Orthorhombic Sc3In5 from first principles

The starting structure is a calculated one from the Alexandria database (agm003264678).

Method
r2SCAN: meta-GGA DFT, gave the structure
HSE06: hybrid DFT, relaxed for itself
PBEsol: plane-wave DFT, relaxed for itself
MACE-MPA-0: machine-learned potential, relaxed for itself

Computing times, on virtual CPUs of a shared AMD EPYC server
Method | k-points | One run
r2SCAN | 6×6×8 | 73 s on 1 CPU
PBEsol | 6×6×8 | 48 s on 1 CPU
r2SCAN+SOC | 6×6×8 | 76 s on 2 CPUs
HSE06 | 5×5×7 | 2.2 min on 4 CPUs
MACE-MPA-0 | n/a | under 1 s on 1 CPU
One run is the wall time to compute the 8-atom cell from scratch, at fixed geometry with those k-points, plus any analysis of its bands, orbitals and charges, which differs between methods.

HSE06 tends to make a metal's bands too wide and its moments too large, so a GGA is often nearer to measurement. The density of states is a broadened average over interpolated bands, and can be 20% or more from the value at the Fermi level itself.

Structure
The crystal is orthorhombic (Cmmm). Its primitive cell in extended XYZ format, in Å:
8
Lattice="4.4477 -4.4907 0 4.4477 4.4907 0 0 0 4.5094" pbc="T T T"
Sc 0 0 0
Sc 4.448 -2.076 2.255
Sc 4.448 2.076 2.255
In 4.448 0 0
In 2.224 2.245 0
In 2.224 -2.245 0
In 2.059 0 2.255
In 6.836 0 2.255

Stability
At 0 K, PBEsol finds no imaginary vibration at the zone centre.

Properties
Property | r2SCAN | HSE06 | PBEsol | MACE-MPA-0
Formation energy (eV/atom) | −0.480 | −0.442 | −0.438 | −0.361
Volume per atom (Å³) | 22.52 | 22.63 | 21.85 | 23.13
Bulk modulus (GPa) | 69 | 68 | 71 | 56
Density of states at E_F (states/eV per atom) | 0.51 | 0.46 | 0.58 | n/a
Shear modulus (GPa) | 39 | 38 | 39 | 27
Debye temperature from elasticity (K) | 286 | 282 | 286 | 241
Highest phonon at Γ (cm⁻¹) | n/a | 232 | 230 | 190

It has no band gap in r2SCAN, and the states at the Fermi level are mainly Sc d. It has none in HSE06 either.